Crystal record: LaPtNiSi (R3m)

LaPtNiSi was modelled from LaPtNiAl (R3m) by replacing Al by Si.

How was it computed?
The DFT code relaxed the cell in r2SCAN, with the DFT code's soft PAW datasets, plane waves to 500 eV, Gaussian smearing of 0.1 eV. A copy was also relaxed with the hybrid HSE06.

Computing times, on virtual CPUs of a shared AMD EPYC server
Method | k-points | One run
r2SCAN | 10×10×10 | 51 s on 1 CPU
r2SCAN+rVV10 | 10×10×10 | 59 s on 1 CPU
HSE06 | 8×8×8 | 69 s on 4 CPUs
HISS+SOC | 8×8×8 | 2.9 min on 12 CPUs
PBEsol+DMFT (w2dynamics) | 12×12×12 | not given
One run is the wall time to compute the 4-atom cell from scratch, at fixed geometry with those k-points, plus any analysis of its bands, orbitals and charges, which differs between methods. DMFT's k-points and times are for primitive cells, which can have fewer atoms, and one run covers its bands and all the iterations of its loop.

The properties listed below are for a state with no moment on Ni. The plasma energy is the unscreened one, from the bands' slopes on the Fermi surface, which was sampled on a fine grid of its own, and not on the k-mesh. It is not the plasmon's energy, which is shifted by transitions between bands. Among metals that have been measured, Drude fits to optical data mostly come within 10% of such values for simple and noble metals. They are up to about 40% lower for transition metals and their compounds, and lower still for strongly correlated ones. The mean over directions is a root mean square, and can be far from the value in any one direction: here the values in the basal plane and along c differ by a factor of up to 1.9. Spin-orbit coupling can matter with Pt: in tests on metals with 5d elements, it lowered the plasma energy by 5% typically and 17% at most. The resistivity is only the part that phonons cause in a perfect, ordered crystal, by the Boltzmann equation with harmonic phonons and no thermal expansion. In tests, half of 74 compounds measured 1.1 to 2 times r2SCAN's value, or 1.2 to 2.1 times PBEsol's, in part from their defects. A quarter measured more, carbides often several times as much, and a few about a third less than was computed. Spin-orbit coupling is left out, and can matter with Pt: in tests with Ta, W, Re, Ir and Pt, leaving it out put the resistivity 4 to 36% low. The mean over directions is the inverse of the mean conductivity, and is near a polycrystal's value. HSE06 tends to make a metal's bands too wide and its moments too large, so a GGA is often nearer to measurement.

Where are the atoms?
Trigonal, R3m (No. 160, hexagonal axes), with a = 4.105 Å, c = 15.604 Å
Si 3a (0, 0, 0.5025)
Ni 3a (0, 0, 0.2000)
La 3a (0, 0, 0.9981)
Pt 3a (0, 0, 0.7956)

What does the calculation predict?
Property | Method and value
Formation energy (eV/atom) | r2SCAN gives −0.896, HSE06 gives −0.938
Volume per atom (Å³) | r2SCAN gives 18.98, HSE06 gives 18.91
Resistivity from phonons at 300 K (mean over directions), in μΩ cm | r2SCAN gives 16.5
Drude plasma energy (mean over directions), in eV | r2SCAN gives 4.95

It has no band gap in r2SCAN. It has none in HSE06 or HISS+SOC either. Dynamical mean-field theory (PBEsol+DMFT in w2dynamics; U = 8.5 eV and J = 0.93 eV on Ni d; no 4f states) describes the paramagnet at 600 K. Such results depend on U and J. The paramagnet is a Fermi liquid. It has a mass enhancement of 1.1 and no large unscreened d moment.

What is known of its stability?
At 0 K, r2SCAN finds no imaginary vibration in a supercell of 256 atoms.